EuMg2Ge2 (I4/mmm)

EuMg2Ge2 was built from BaMg2Ge2 (I4/mmm) by replacing Ba by Eu.

How was it computed?
We optimised the atoms and lattice with plane-wave PBEsol in VASP, keeping the symmetry. We then ran the hybrid HSE06 (VASP) and LDA+U+SOC (VASP; U = 6 eV on Eu f) on the result.

Computing times, on virtual CPUs of a shared AMD EPYC server
Method | k-points | One run
PBEsol (VASP) | 8×8×8 | 2.3 min on 6 CPUs
LDA+U+SOC (VASP) | 8×8×8 | 9.5 min on 8 CPUs
r2SCAN (VASP) | 8×8×8 | 4.2 min on 6 CPUs
HSE06 (VASP) | 8×8×8 | 54 min on 16 CPUs
HSEsol (VASP) | 8×8×8 | 55 min on 16 CPUs
One run is the wall time to compute the 5-atom cell from scratch, at fixed geometry with those k-points, plus any analysis of its bands, orbitals and charges, which differs between methods. HSE06 (VASP) takes its exact exchange from every second k-point along each axis. HSEsol (VASP) takes its exact exchange from every second k-point along each axis.

PBEsol: Without U the 4f levels lie too near the Fermi level. HSE06: An open 4f shell can settle in one of several states. LDA+U+SOC: An open 4f shell can settle in one of several states; the spins' axis needn't be the easy one; the orbital moments and any gap depend on which of an open shell's states the run finds, which needn't be the lowest. HSE06 tends to make a metal's bands too wide and its moments too large, so a GGA is often nearer to measurement. The density of states is a broadened average over interpolated bands, and can be 20% or more from the value at the Fermi level itself. Bulk EuMg2Ge2 was computed with parallel spins. At its relaxed geometry under PBEsol, one antiparallel start ends about 30 meV per magnetic atom higher, and no other order was tried.

What does the calculation predict?
Property | Method and value
Formation energy (eV/atom) | PBEsol gives −0.514
Spin moment per atom (μB) | PBEsol gives 1.40, HSE06 gives 1.43, LDA+U+SOC gives 1.41
Volume per atom (Å³) | PBEsol gives 21.77
Density of states at E_F (states/eV per atom) | PBEsol gives 0.79, HSE06 gives 0.28, LDA+U+SOC gives 0.41

It has no band gap in PBEsol, and the states at the Fermi level are mainly Eu f. It has none in HSE06 or HSEsol either.

What is known of its stability?
At 0 K, the machine-learned potential PET-OMat-S finds no imaginary vibration in a supercell of 40 atoms.

Where are the atoms?
The crystal is tetragonal, I4/mmm (No. 139), with a = 4.348 Å, c = 11.517 Å. Its sites are Mg 4d (0, 1/2, 1/4); Ge 4e (0, 0, 0.3915); Eu 2a (0, 0, 0).